Relaxed structures: MgHgZnS3

In MgHgZnS3, every S atom was replaced by O, Se or Te. Each began in the structure of MgHgZnS3, and the atoms and the lattice relaxed within its symmetry.

MgHgZnO3 (P3m1), unstable to distortion according to a learned potential, relaxed in PBEsol (VASP):
{"group": "P3m1", "cell": {"a": 3.103, "c": 7.938}, "sites": [["Hg", "1c", "2/3", "1/3", 0.3351], ["Mg", "1b", "1/3", "2/3", 0.6813], ["O", "1a", 0, 0, 0.5426], ["O", "1b", "1/3", "2/3", 0.1274], ["O", "1c", "2/3", "1/3", 0.8296], ["Zn", "1a", 0, 0, 0.9841]]}

MgHgZnTe3 (P3m1), unstable to distortion according to a learned potential, relaxed in PBEsol (VASP):
{"group": "P3m1", "cell": {"a": 4.133, "c": 10.299}, "sites": [["Hg", "1c", "2/3", "1/3", 0.3273], ["Mg", "1b", "1/3", "2/3", 0.673], ["Te", "1a", 0, 0, 0.5074], ["Te", "1b", "1/3", "2/3", 0.1493], ["Te", "1c", "2/3", "1/3", 0.8439], ["Zn", "1a", 0, 0, 0.9991]]}

MgHgZnSe3 (P3m1), held on the lattice of MgHgZnS3, relaxed in PBEsol (VASP):
{"group": "P3m1", "cell": {"a": 3.697, "c": 9.099}, "sites": [["Hg", "1c", "2/3", "1/3", 0.3301], ["Mg", "1b", "1/3", "2/3", 0.6752], ["Se", "1a", 0, 0, 0.5158], ["Se", "1b", "1/3", "2/3", 0.1449], ["Se", "1c", "2/3", "1/3", 0.8402], ["Zn", "1a", 0, 0, 0.9938]]}
